Relaxed structures: Sb6S4Te5

One point defect at a time was put into a sheet of Sb6S4Te5: Te-on-S antisite (site 1 of 4); Sb vacancy (site 5 of 6). The perfect cell has 30 atoms. Its lattice was held, and the atoms relaxed.

A sheet of Sb6S4Te5, relaxed in PBEsol (our DFT code):
30
Lattice="10.7894 0.0067 0 -1.5467 8.0092 0 0 0 20.4986" pbc="T T F"
Te 4.839 0.933 6.591
Te 4.066 4.938 6.591
S 0.554 2.182 6.855
S 7.778 3.581 6.857
S -0.219 6.187 6.855
S 7.004 7.586 6.857
Sb 2.222 0.425 8.107
Sb 1.449 4.43 8.107
Sb 9.199 1.781 8.21
Sb 8.426 5.785 8.21
Sb 5.62 3.163 8.351
Sb 4.846 7.168 8.351
Te 3.053 2.667 10.032
Te 2.279 6.672 10.032
Te 0.022 0.005 10.224
S 6.95 1.341 10.202
Te -0.751 4.009 10.224
S 6.177 5.346 10.202
Sb 7.558 3.535 11.963
Sb 6.784 7.539 11.963
Sb 4.592 0.885 12.131
Sb 3.819 4.889 12.131
Sb 0.851 2.243 12.162
Sb 0.077 6.248 12.162
S 2.441 0.474 13.471
S 1.668 4.478 13.471
Te 9.127 1.763 13.743
Te 8.354 5.767 13.743
Te 5.306 3.101 13.909
Te 4.533 7.106 13.909

A sheet of Sb6S4Te5, relaxed in r2SCAN (VASP):
30
Lattice="10.9097 0.0048 0 -1.5654 8.1059 0 0 0 20.4986" pbc="T T F"
Te 4.917 0.953 6.57
Te 4.134 5.006 6.57
S 0.56 2.201 6.834
S 7.886 3.636 6.82
S -0.223 6.254 6.834
S 7.103 7.689 6.82
Sb 2.257 0.441 8.127
Sb 9.336 1.795 8.134
Sb 1.474 4.494 8.127
Sb 8.553 5.848 8.134
Sb 5.7 3.211 8.317
Sb 4.917 7.264 8.317
Te 3.099 2.701 10.013
Te 2.316 6.754 10.013
Te 0.013 0.003 10.217
S 7.035 1.354 10.239
Te -0.77 4.056 10.217
S 6.252 5.407 10.239
Sb 7.63 3.575 11.973
Sb 6.848 7.628 11.973
Sb 4.592 0.888 12.214
Sb 0.832 2.252 12.154
Sb 3.809 4.941 12.214
Sb 0.049 6.305 12.154
S 2.431 0.475 13.493
S 1.648 4.528 13.493
Te 9.256 1.785 13.759
Te 8.473 5.837 13.759
Te 5.346 3.135 13.945
Te 4.563 7.188 13.945

A neutral Te-on-S antisite (site 1 of 4) in a sheet of Sb6S4Te5, 30-atom cell, relaxed in PBEsol (our DFT code):
30
Lattice="10.7894 0.0067 0 -1.5467 8.0092 0 0 0 20.4986" pbc="T T F"
Te 4.828 0.94 6.575
Te 4.057 4.93 6.571
S 7.769 3.572 6.843
S -0.219 6.19 6.845
S 6.982 7.587 6.838
S 0.57 2.181 6.852
Sb 2.204 0.429 8.082
Sb 1.476 4.43 8.116
Sb 9.195 1.771 8.199
Sb 8.432 5.792 8.186
Sb 5.61 3.159 8.323
Sb 4.833 7.166 8.328
Te 3.049 2.65 10.036
Te 2.271 6.688 10.039
Te 0.035 0.004 10.203
S 6.956 1.327 10.193
Te -0.774 4.007 10.165
S 6.137 5.357 10.224
Sb 7.57 3.548 11.943
Sb 6.812 7.534 11.928
Sb 4.686 0.9 12.115
Sb 3.83 4.895 12.057
Sb 0.797 2.282 12.178
Sb 0.054 6.189 12.174
S 1.649 4.473 13.46
Te 9.116 1.776 13.742
Te 8.359 5.755 13.74
Te 2.419 0.47 13.904
Te 5.342 3.133 13.88
Te 4.58 7.091 13.877

A neutral Sb vacancy (site 5 of 6) in a sheet of Sb6S4Te5, 30-atom cell, relaxed in PBEsol (our DFT code):
29
Lattice="10.7894 0.0067 0 -1.5467 8.0092 0 0 0 20.4986" pbc="T T F"
Te 5.005 1.018 6.645
S 1.058 2.363 6.614
Te 3.989 5.008 6.698
S -0.301 6.006 6.779
S 7.687 3.717 7.069
S 7.107 7.423 7.107
Sb 2.304 0.723 7.973
Sb 1.345 4.439 7.973
Sb 8.463 5.709 8.295
Sb 5.672 3.26 8.429
Sb 4.989 7.178 8.392
Te 10.723 0.196 10.138
Te 2.999 2.67 10.105
Te 2.29 6.69 10.07
Te 9.973 3.667 10.156
S 6.184 5.351 10.271
S 6.799 1.339 10.478
Sb -0.039 6.177 11.909
Sb 4.62 0.867 11.971
Sb 7.579 3.519 12.039
Sb 6.84 7.553 12.016
Sb 3.707 4.955 12.113
Sb 0.837 2.079 12.227
S 2.302 0.184 13.338
S 1.531 4.644 13.371
Te 9.087 1.734 13.84
Te 8.451 5.78 13.776
Te 5.213 3.093 13.861
Te 4.548 7.112 13.858

A neutral Sb vacancy (site 5 of 6) in a sheet of Sb6S4Te5, 30-atom cell, relaxed in r2SCAN (VASP):
29
Lattice="10.9097 0.0048 0 -1.5654 8.1059 0 0 0 20.4986" pbc="T T F"
Te 4.984 1.094 6.516
S 1.097 2.461 6.634
Te 4.008 5.138 6.623
S -0.319 5.932 6.649
S 7.748 3.767 6.963
S 7.22 7.454 7.007
Sb 2.443 0.854 7.937
Sb 1.302 4.55 7.934
Sb 8.565 5.73 8.203
Sb 5.702 3.361 8.256
Sb 5.135 7.222 8.336
Te 3.065 2.701 10.127
S 6.27 5.477 10.071
Te 10.798 0.159 10.176
Te 10.062 3.735 10.18
Te 2.382 6.792 10.152
S 6.872 1.322 10.63
Sb -0.028 6.234 11.95
Sb 4.729 0.888 12.013
Sb 7.685 3.516 12.134
Sb 6.908 7.614 12.067
Sb 0.865 1.968 12.2
Sb 3.667 5.029 12.296
S 2.245 0.163 13.376
S 1.499 4.767 13.462
Te 8.617 5.823 13.829
Te 9.175 1.719 13.866
Te 5.265 3.137 13.969
Te 4.553 7.201 13.956
